Relaxed structures: Y2PtNi3Si4

In Y2PtNi3Si4, one Si atom in 16 (site 1 of 3) was replaced by Sb, Pb or Bi. All runs used one cell of 40 atoms, in which the atoms and the lattice relaxed.

Y2PtNi3Si4 (P-4m2), relaxed in r2SCAN+rVV10:
{"group": "P-4m2", "cell": {"a": 3.958, "c": 9.608}, "sites": [["Ni", "1a", 0, 0, 0], ["Ni", "2g", 0, 0.5, 0.3784], ["Pt", "1b", 0.5, 0.5, 0], ["Si", "1c", 0.5, 0.5, 0.5], ["Si", "1d", 0, 0, 0.5], ["Si", "2g", 0, 0.5, 0.1414], ["Y", "2g", 0, 0.5, 0.7414]]}

Y2PtNi3Si4 (P-4m2), relaxed in HSE06:
{"group": "P-4m2", "cell": {"a": 3.966, "c": 9.59}, "sites": [["Ni", "1a", 0, 0, 0], ["Ni", "2g", 0, 0.5, 0.3799], ["Pt", "1b", 0.5, 0.5, 0], ["Si", "1c", 0.5, 0.5, 0.5], ["Si", "1d", 0, 0, 0.5], ["Si", "2g", 0, 0.5, 0.1412], ["Y", "2g", 0, 0.5, 0.7416]]}

Y2PtNi3Si4 (P-4m2), relaxed in HSE03:
{"group": "P-4m2", "cell": {"a": 3.969, "c": 9.596}, "sites": [["Ni", "1a", 0, 0, 0], ["Ni", "2g", 0, 0.5, 0.3799], ["Pt", "1b", 0.5, 0.5, 0], ["Si", "1c", 0.5, 0.5, 0.5], ["Si", "1d", 0, 0, 0.5], ["Si", "2g", 0, 0.5, 0.1412], ["Y", "2g", 0, 0.5, 0.7417]]}

Sb substituting for Si (site 1 of 3) in Y2PtNi3Si4 (P-4m2), 1 in 16, relaxed in r2SCAN:
{"group": "I-4m2", "cell": {"a": 7.994, "c": 19.334}, "sites": [["Ni", "8g", 0.2496, 0.2496, 0.5], ["Ni", "8i", 0, 0.2366, 0.3122], ["Ni", "8i", 0, 0.2511, 0.8121], ["Pt", "2a", 0, 0, 0], ["Pt", "2b", 0, 0, 0.5], ["Pt", "4f", 0, 0.5, 0.0012], ["Sb", "2c", 0, 0.5, 0.25], ["Si", "2d", 0, 0.5, 0.75], ["Si", "4e", 0, 0, 0.2478], ["Si", "8h", 0.2436, 0.2564, 0.75], ["Si", "8i", 0, 0.249, 0.4301], ["Si", "8i", 0, 0.2513, 0.9306], ["Y", "8i", 0, 0.2452, 0.1266], ["Y", "8i", 0, 0.2505, 0.6282]]}

Sb substituting for Si (site 1 of 3) in Y2PtNi3Si4 (P-4m2), 1 in 16, relaxed in PBEsol:
{"group": "I-4m2", "cell": {"a": 7.952, "c": 19.218}, "sites": [["Ni", "8g", 0.2497, 0.2497, 0.5], ["Ni", "8i", 0, 0.2363, 0.3121], ["Ni", "8i", 0, 0.2513, 0.8121], ["Pt", "2a", 0, 0, 0], ["Pt", "2b", 0, 0, 0.5], ["Pt", "4f", 0, 0.5, 0.0012], ["Sb", "2c", 0, 0.5, 0.25], ["Si", "2d", 0, 0.5, 0.75], ["Si", "4e", 0, 0, 0.2473], ["Si", "8h", 0.244, 0.256, 0.75], ["Si", "8i", 0, 0.249, 0.4297], ["Si", "8i", 0, 0.2513, 0.9302], ["Y", "8i", 0, 0.2456, 0.1266], ["Y", "8i", 0, 0.2506, 0.6281]]}

Sb substituting for Si (site 1 of 3) in Y2PtNi3Si4 (P-4m2), 1 in 16, relaxed in r2SCAN+rVV10:
{"group": "I-4m2", "cell": {"a": 7.971, "c": 19.286}, "sites": [["Ni", "8g", 0.2496, 0.2496, 0.5], ["Ni", "8i", 0, 0.2367, 0.3123], ["Ni", "8i", 0, 0.2511, 0.8121], ["Pt", "2a", 0, 0, 0], ["Pt", "2b", 0, 0, 0.5], ["Pt", "4f", 0, 0.5, 0.0012], ["Sb", "2c", 0, 0.5, 0.25], ["Si", "2d", 0, 0.5, 0.75], ["Si", "4e", 0, 0, 0.2477], ["Si", "8h", 0.2437, 0.2563, 0.75], ["Si", "8i", 0, 0.249, 0.4299], ["Si", "8i", 0, 0.2513, 0.9304], ["Y", "8i", 0, 0.2454, 0.1266], ["Y", "8i", 0, 0.2505, 0.6281]]}

Sb substituting for Si (site 1 of 3) in Y2PtNi3Si4 (P-4m2), 1 in 16, relaxed in HSE06:
{"group": "I-4m2", "cell": {"a": 7.988, "c": 19.243}, "sites": [["Ni", "8g", 0.2498, 0.2498, 0.5], ["Ni", "8i", 0, 0.2367, 0.3114], ["Ni", "8i", 0, 0.2511, 0.8113], ["Pt", "2a", 0, 0, 0], ["Pt", "2b", 0, 0, 0.5], ["Pt", "4f", 0, 0.5, 0.0012], ["Sb", "2c", 0, 0.5, 0.25], ["Si", "2d", 0, 0.5, 0.75], ["Si", "4e", 0, 0, 0.2477], ["Si", "8h", 0.244, 0.256, 0.75], ["Si", "8i", 0, 0.2489, 0.43], ["Si", "8i", 0, 0.2512, 0.9305], ["Y", "8i", 0, 0.2454, 0.1266], ["Y", "8i", 0, 0.2505, 0.6281]]}

Pb substituting for Si (site 1 of 3) in Y2PtNi3Si4 (P-4m2), 1 in 16, relaxed in r2SCAN:
{"group": "I-4m2", "cell": {"a": 8.006, "c": 19.384}, "sites": [["Ni", "8g", 0.2496, 0.2496, 0.5], ["Ni", "8i", 0, 0.2309, 0.3138], ["Ni", "8i", 0, 0.2514, 0.8124], ["Pb", "2c", 0, 0.5, 0.25], ["Pt", "2a", 0, 0, 0], ["Pt", "2b", 0, 0, 0.5], ["Pt", "4f", 0, 0.5, 0.0011], ["Si", "2d", 0, 0.5, 0.75], ["Si", "4e", 0, 0, 0.2473], ["Si", "8h", 0.2436, 0.2564, 0.75], ["Si", "8i", 0, 0.2492, 0.4304], ["Si", "8i", 0, 0.2513, 0.9307], ["Y", "8i", 0, 0.2444, 0.126], ["Y", "8i", 0, 0.2512, 0.628]]}

Pb substituting for Si (site 1 of 3) in Y2PtNi3Si4 (P-4m2), 1 in 16, relaxed in PBEsol:
{"group": "I-4m2", "cell": {"a": 7.961, "c": 19.281}, "sites": [["Ni", "8g", 0.2496, 0.2496, 0.5], ["Ni", "8i", 0, 0.2305, 0.3137], ["Ni", "8i", 0, 0.2516, 0.8124], ["Pb", "2c", 0, 0.5, 0.25], ["Pt", "2a", 0, 0, 0], ["Pt", "2b", 0, 0, 0.5], ["Pt", "4f", 0, 0.5, 0.001], ["Si", "2d", 0, 0.5, 0.75], ["Si", "4e", 0, 0, 0.2467], ["Si", "8h", 0.244, 0.256, 0.75], ["Si", "8i", 0, 0.2492, 0.4301], ["Si", "8i", 0, 0.2513, 0.9304], ["Y", "8i", 0, 0.2447, 0.1259], ["Y", "8i", 0, 0.2513, 0.6279]]}

Pb substituting for Si (site 1 of 3) in Y2PtNi3Si4 (P-4m2), 1 in 16, relaxed in r2SCAN+rVV10:
{"group": "I-4m2", "cell": {"a": 7.982, "c": 19.339}, "sites": [["Ni", "8g", 0.2496, 0.2496, 0.5], ["Ni", "8i", 0, 0.231, 0.3138], ["Ni", "8i", 0, 0.2514, 0.8124], ["Pb", "2c", 0, 0.5, 0.25], ["Pt", "2a", 0, 0, 0], ["Pt", "2b", 0, 0, 0.5], ["Pt", "4f", 0, 0.5, 0.001], ["Si", "2d", 0, 0.5, 0.75], ["Si", "4e", 0, 0, 0.2472], ["Si", "8h", 0.2437, 0.2563, 0.75], ["Si", "8i", 0, 0.2492, 0.4303], ["Si", "8i", 0, 0.2513, 0.9306], ["Y", "8i", 0, 0.2447, 0.1261], ["Y", "8i", 0, 0.2512, 0.6279]]}

Pb substituting for Si (site 1 of 3) in Y2PtNi3Si4 (P-4m2), 1 in 16, relaxed in HSE06:
{"group": "I-4m2", "cell": {"a": 7.999, "c": 19.305}, "sites": [["Ni", "8g", 0.2497, 0.2497, 0.5], ["Ni", "8i", 0, 0.2308, 0.3132], ["Ni", "8i", 0, 0.2514, 0.8116], ["Pb", "2c", 0, 0.5, 0.25], ["Pt", "2a", 0, 0, 0], ["Pt", "2b", 0, 0, 0.5], ["Pt", "4f", 0, 0.5, 0.0011], ["Si", "2d", 0, 0.5, 0.75], ["Si", "4e", 0, 0, 0.2471], ["Si", "8h", 0.2442, 0.2558, 0.75], ["Si", "8i", 0, 0.2491, 0.4304], ["Si", "8i", 0, 0.2513, 0.9307], ["Y", "8i", 0, 0.2445, 0.1259], ["Y", "8i", 0, 0.2514, 0.6279]]}

Bi substituting for Si (site 1 of 3) in Y2PtNi3Si4 (P-4m2), 1 in 16, relaxed in r2SCAN:
{"group": "I-4m2", "cell": {"a": 8.017, "c": 19.367}, "sites": [["Bi", "2c", 0, 0.5, 0.25], ["Ni", "8g", 0.2494, 0.2494, 0.5], ["Ni", "8i", 0, 0.2306, 0.3131], ["Ni", "8i", 0, 0.2518, 0.8127], ["Pt", "2a", 0, 0, 0], ["Pt", "2b", 0, 0, 0.5], ["Pt", "4f", 0, 0.5, 0.0016], ["Si", "2d", 0, 0.5, 0.75], ["Si", "4e", 0, 0, 0.2468], ["Si", "8h", 0.2412, 0.2588, 0.75], ["Si", "8i", 0, 0.2489, 0.4304], ["Si", "8i", 0, 0.2517, 0.9311], ["Y", "8i", 0, 0.2436, 0.1257], ["Y", "8i", 0, 0.251, 0.6276]]}

Bi substituting for Si (site 1 of 3) in Y2PtNi3Si4 (P-4m2), 1 in 16, relaxed in PBEsol:
{"group": "I-4m2", "cell": {"a": 7.974, "c": 19.255}, "sites": [["Bi", "2c", 0, 0.5, 0.25], ["Ni", "8g", 0.2495, 0.2495, 0.5], ["Ni", "8i", 0, 0.2302, 0.313], ["Ni", "8i", 0, 0.252, 0.8127], ["Pt", "2a", 0, 0, 0], ["Pt", "2b", 0, 0, 0.5], ["Pt", "4f", 0, 0.5, 0.0016], ["Si", "2d", 0, 0.5, 0.75], ["Si", "4e", 0, 0, 0.2461], ["Si", "8h", 0.2418, 0.2582, 0.75], ["Si", "8i", 0, 0.2489, 0.43], ["Si", "8i", 0, 0.2517, 0.9307], ["Y", "8i", 0, 0.244, 0.1256], ["Y", "8i", 0, 0.2511, 0.6276]]}

Bi substituting for Si (site 1 of 3) in Y2PtNi3Si4 (P-4m2), 1 in 16, relaxed in r2SCAN+rVV10:
{"group": "I-4m2", "cell": {"a": 7.993, "c": 19.321}, "sites": [["Bi", "2c", 0, 0.5, 0.25], ["Ni", "8g", 0.2494, 0.2494, 0.5], ["Ni", "8i", 0, 0.2308, 0.3131], ["Ni", "8i", 0, 0.2517, 0.8127], ["Pt", "2a", 0, 0, 0], ["Pt", "2b", 0, 0, 0.5], ["Pt", "4f", 0, 0.5, 0.0016], ["Si", "2d", 0, 0.5, 0.75], ["Si", "4e", 0, 0, 0.2467], ["Si", "8h", 0.2413, 0.2587, 0.75], ["Si", "8i", 0, 0.2489, 0.4302], ["Si", "8i", 0, 0.2516, 0.9309], ["Y", "8i", 0, 0.2438, 0.1257], ["Y", "8i", 0, 0.251, 0.6275]]}

Bi substituting for Si (site 1 of 3) in Y2PtNi3Si4 (P-4m2), 1 in 16, relaxed in HSE06:
{"group": "I-4m2", "cell": {"a": 8.01, "c": 19.276}, "sites": [["Bi", "2c", 0, 0.5, 0.25], ["Ni", "8g", 0.2496, 0.2496, 0.5], ["Ni", "8i", 0, 0.2309, 0.3122], ["Ni", "8i", 0, 0.2517, 0.8119], ["Pt", "2a", 0, 0, 0], ["Pt", "2b", 0, 0, 0.5], ["Pt", "4f", 0, 0.5, 0.0017], ["Si", "2d", 0, 0.5, 0.75], ["Si", "4e", 0, 0, 0.2466], ["Si", "8h", 0.2418, 0.2582, 0.75], ["Si", "8i", 0, 0.2487, 0.4303], ["Si", "8i", 0, 0.2516, 0.931], ["Y", "8i", 0, 0.2439, 0.1256], ["Y", "8i", 0, 0.2511, 0.6275]]}

Bi substituting for Si (site 1 of 3) in Y2PtNi3Si4 (P-4m2), 1 in 16, relaxed in HSE03:
{"group": "I-4m2", "cell": {"a": 8.018, "c": 19.285}, "sites": [["Bi", "2c", 0, 0.5, 0.25], ["Ni", "8g", 0.2496, 0.2496, 0.5], ["Ni", "8i", 0, 0.2306, 0.3123], ["Ni", "8i", 0, 0.2517, 0.812], ["Pt", "2a", 0, 0, 0], ["Pt", "2b", 0, 0, 0.5], ["Pt", "4f", 0, 0.5, 0.0017], ["Si", "2d", 0, 0.5, 0.75], ["Si", "4e", 0, 0, 0.2465], ["Si", "8h", 0.2417, 0.2583, 0.75], ["Si", "8i", 0, 0.2487, 0.4304], ["Si", "8i", 0, 0.2516, 0.9311], ["Y", "8i", 0, 0.2438, 0.1256], ["Y", "8i", 0, 0.2512, 0.6274]]}
